Tetragonal Zr4V4SiGe3 from first principles

Zr4V4SiGe3 was modelled from ZrTiSi (P4/nmm) by replacing 75% of the Si by Ge in an ordered pattern, then replacing Ti by V.

Our DFT code relaxed the cell in r2SCAN, with our DFT code's soft PAW datasets, plane waves to 500 eV, Gaussian smearing of 0.1 eV. A copy was also relaxed with the hybrid HSE06 (our DFT code), PBEsol (our DFT code) and the machine-learned potential PET-MAD-S 1.6.

Computing times, on virtual CPUs of a shared AMD EPYC server
Method | k-points | One run
r2SCAN (our DFT code) | 6×6×6 | 76 s on 1 CPU
PBEsol (our DFT code) | 6×6×6 | 39 s on 1 CPU
TM (VASP) | 6×6×6 | not given
r2SCAN+SOC (our DFT code) | 6×6×6 | 1.8 min on 2 CPUs
HSE06 (our DFT code) | 6×6×6 | 91 s on 8 CPUs
PET-MAD-S 1.6 | n/a | under 1 s on 1 CPU
One run is the wall time to compute the 12-atom cell from scratch, at fixed geometry with those k-points, plus any analysis of its bands, orbitals and charges, which differs between methods.

HSE06 tends to make a metal's bands too wide and its moments too large, so a GGA is often nearer to measurement. The density of states is a broadened average over interpolated bands, and can be 20% or more from the value at the Fermi level itself.

Property | r2SCAN | HSE06 | PBEsol | PET-MAD-S 1.6
Formation energy (eV/atom) | −0.772 | −0.838 | −0.757 | −0.762
Volume per atom (Å³) | 16.71 | 16.52 | 16.32 | 16.82
Bulk modulus (GPa) | n/a | n/a | 163 | 135
Density of states within 0.4 eV of E_F (states/eV per atom) | 0.47 | 0.34 | 0.53 | n/a
Shear modulus (GPa) | n/a | n/a | 73 | 51
Debye temperature from elasticity (K) | n/a | n/a | 426 | 360
Highest phonon at Γ (cm⁻¹) | 370 | n/a | 371 | 344

It has no band gap in r2SCAN, and the states at the Fermi level are mainly V d and Zr d. It has none in HSE06 either.

At 0 K, r2SCAN finds no imaginary vibration at the zone centre.

data_Zr4V4SiGe3
_symmetry_space_group_name_H-M 'I4mm'
_symmetry_Int_Tables_number 107
_cell_length_a 5.241
_cell_length_b 5.241
_cell_length_c 14.606
_cell_angle_alpha 90
_cell_angle_beta 90
_cell_angle_gamma 90
loop_
_atom_site_label
_atom_site_fract_x
_atom_site_fract_y
_atom_site_fract_z
Ge1 0 0.5 0.127
Ge2 0 0 0.3728
Si1 0 0 0.8725
V1 0.2526 0.2526 0.251
Zr1 0 0.5 0.4291
Zr2 0 0 0.5701
Zr3 0 0 0.0685